Relaxed structures: ZrAuGa2

In ZrAuGa2, every Ga atom was replaced by Al, Zn or Ge. Each began in the structure of ZrAuGa2, and the atoms and the lattice relaxed within its symmetry.

ZrAuGa2 (P4/mmm), relaxed in OFR2 (VASP):
{"group": "P4/mmm", "cell": {"a": 4.173, "c": 3.932}, "sites": [["Au", "1c", 0.5, 0.5, 0], ["Ga", "2e", 0, 0.5, 0.5], ["Zr", "1a", 0, 0, 0]]}

ZrAuGa2 (P4/mmm), relaxed in LAK (VASP):
{"group": "P4/mmm", "cell": {"a": 4.262, "c": 4.016}, "sites": [["Au", "1c", 0.5, 0.5, 0], ["Ga", "2e", 0, 0.5, 0.5], ["Zr", "1a", 0, 0, 0]]}

ZrAuGa2 (P4/mmm), relaxed in optB88-vdW (CP2K):
{"group": "P4/mmm", "cell": {"a": 4.242, "c": 4.006}, "sites": [["Au", "1c", 0.5, 0.5, 0], ["Ga", "2e", 0, 0.5, 0.5], ["Zr", "1a", 0, 0, 0]]}

ZrAuAl2 (P4/mmm), relaxed in LDA (VASP):
{"group": "P4/mmm", "cell": {"a": 4.138, "c": 3.919}, "sites": [["Al", "2e", 0, 0.5, 0.5], ["Au", "1c", 0.5, 0.5, 0], ["Zr", "1a", 0, 0, 0]]}

ZrAuAl2 (P4/mmm), relaxed in OFR2 (VASP):
{"group": "P4/mmm", "cell": {"a": 4.159, "c": 3.959}, "sites": [["Al", "2e", 0, 0.5, 0.5], ["Au", "1c", 0.5, 0.5, 0], ["Zr", "1a", 0, 0, 0]]}

ZrAuAl2 (P4/mmm), relaxed in LAK (VASP):
{"group": "P4/mmm", "cell": {"a": 4.218, "c": 4.01}, "sites": [["Al", "2e", 0, 0.5, 0.5], ["Au", "1c", 0.5, 0.5, 0], ["Zr", "1a", 0, 0, 0]]}

ZrAuAl2 (P4/mmm), relaxed in optB88-vdW (CP2K):
{"group": "P4/mmm", "cell": {"a": 4.221, "c": 3.994}, "sites": [["Al", "2e", 0, 0.5, 0.5], ["Au", "1c", 0.5, 0.5, 0], ["Zr", "1a", 0, 0, 0]]}

ZrAuZn2 (P4/mmm), relaxed in PBEsol (our DFT code):
{"group": "P4/mmm", "cell": {"a": 4.04, "c": 4.13}, "sites": [["Au", "1c", 0.5, 0.5, 0], ["Zn", "2e", 0, 0.5, 0.5], ["Zr", "1a", 0, 0, 0]]}

ZrAuZn2 (P4/mmm), relaxed in LDA (VASP):
{"group": "P4/mmm", "cell": {"a": 4.011, "c": 4.084}, "sites": [["Au", "1c", 0.5, 0.5, 0], ["Zn", "2e", 0, 0.5, 0.5], ["Zr", "1a", 0, 0, 0]]}

ZrAuZn2 (P4/mmm), relaxed in OFR2 (VASP):
{"group": "P4/mmm", "cell": {"a": 4.052, "c": 4.126}, "sites": [["Au", "1c", 0.5, 0.5, 0], ["Zn", "2e", 0, 0.5, 0.5], ["Zr", "1a", 0, 0, 0]]}

ZrAuZn2 (P4/mmm), relaxed in LAK (VASP):
{"group": "P4/mmm", "cell": {"a": 4.145, "c": 4.239}, "sites": [["Au", "1c", 0.5, 0.5, 0], ["Zn", "2e", 0, 0.5, 0.5], ["Zr", "1a", 0, 0, 0]]}

ZrAuZn2 (P4/mmm), relaxed in HSE06 (our DFT code):
{"group": "P4/mmm", "cell": {"a": 4.065, "c": 4.253}, "sites": [["Au", "1c", 0.5, 0.5, 0], ["Zn", "2e", 0, 0.5, 0.5], ["Zr", "1a", 0, 0, 0]]}

ZrAuZn2 (P4/mmm), relaxed in optB88-vdW (CP2K):
{"group": "P4/mmm", "cell": {"a": 4.104, "c": 4.228}, "sites": [["Au", "1c", 0.5, 0.5, 0], ["Zn", "2e", 0, 0.5, 0.5], ["Zr", "1a", 0, 0, 0]]}

ZrAuGe2 (P4/mmm), relaxed in PBEsol (our DFT code):
{"group": "P4/mmm", "cell": {"a": 4.318, "c": 3.739}, "sites": [["Au", "1c", 0.5, 0.5, 0], ["Ge", "2e", 0, 0.5, 0.5], ["Zr", "1a", 0, 0, 0]]}

ZrAuGe2 (P4/mmm), relaxed in LDA (VASP):
{"group": "P4/mmm", "cell": {"a": 4.298, "c": 3.716}, "sites": [["Au", "1c", 0.5, 0.5, 0], ["Ge", "2e", 0, 0.5, 0.5], ["Zr", "1a", 0, 0, 0]]}

ZrAuGe2 (P4/mmm), relaxed in OFR2 (VASP):
{"group": "P4/mmm", "cell": {"a": 4.329, "c": 3.746}, "sites": [["Au", "1c", 0.5, 0.5, 0], ["Ge", "2e", 0, 0.5, 0.5], ["Zr", "1a", 0, 0, 0]]}

ZrAuGe2 (P4/mmm), relaxed in LAK (VASP):
{"group": "P4/mmm", "cell": {"a": 4.404, "c": 3.84}, "sites": [["Au", "1c", 0.5, 0.5, 0], ["Ge", "2e", 0, 0.5, 0.5], ["Zr", "1a", 0, 0, 0]]}

ZrAuGe2 (P4/mmm), relaxed in optB88-vdW (CP2K):
{"group": "P4/mmm", "cell": {"a": 4.417, "c": 3.831}, "sites": [["Au", "1c", 0.5, 0.5, 0], ["Ge", "2e", 0, 0.5, 0.5], ["Zr", "1a", 0, 0, 0]]}

ZrAuAl2 (P4/mmm), held on the lattice of ZrAuGa2, relaxed in r2SCAN (our DFT code):
{"group": "P4/mmm", "cell": {"a": 4.198, "c": 3.961}, "sites": [["Al", "2e", 0, 0.5, 0.5], ["Au", "1c", 0.5, 0.5, 0], ["Zr", "1a", 0, 0, 0]]}

ZrAuAl2 (P4/mmm), held on the lattice of ZrAuGa2, relaxed in PBEsol (our DFT code):
{"group": "P4/mmm", "cell": {"a": 4.169, "c": 3.93}, "sites": [["Al", "2e", 0, 0.5, 0.5], ["Au", "1c", 0.5, 0.5, 0], ["Zr", "1a", 0, 0, 0]]}

ZrAuAl2 (P4/mmm), held on the lattice of ZrAuGa2, relaxed in LDA (VASP):
{"group": "P4/mmm", "cell": {"a": 4.139, "c": 3.894}, "sites": [["Al", "2e", 0, 0.5, 0.5], ["Au", "1c", 0.5, 0.5, 0], ["Zr", "1a", 0, 0, 0]]}

ZrAuAl2 (P4/mmm), held on the lattice of ZrAuGa2, relaxed in OFR2 (VASP):
{"group": "P4/mmm", "cell": {"a": 4.172, "c": 3.932}, "sites": [["Al", "2e", 0, 0.5, 0.5], ["Au", "1c", 0.5, 0.5, 0], ["Zr", "1a", 0, 0, 0]]}

ZrAuAl2 (P4/mmm), held on the lattice of ZrAuGa2, relaxed in LAK (VASP):
{"group": "P4/mmm", "cell": {"a": 4.262, "c": 4.016}, "sites": [["Al", "2e", 0, 0.5, 0.5], ["Au", "1c", 0.5, 0.5, 0], ["Zr", "1a", 0, 0, 0]]}

ZrAuAl2 (P4/mmm), held on the lattice of ZrAuGa2, relaxed in HSE06 (our DFT code):
{"group": "P4/mmm", "cell": {"a": 4.194, "c": 3.982}, "sites": [["Al", "2e", 0, 0.5, 0.5], ["Au", "1c", 0.5, 0.5, 0], ["Zr", "1a", 0, 0, 0]]}

ZrAuAl2 (P4/mmm), held on the lattice of ZrAuGa2, relaxed in optB88-vdW (CP2K):
{"group": "P4/mmm", "cell": {"a": 4.242, "c": 4.006}, "sites": [["Al", "2e", 0, 0.5, 0.5], ["Au", "1c", 0.5, 0.5, 0], ["Zr", "1a", 0, 0, 0]]}
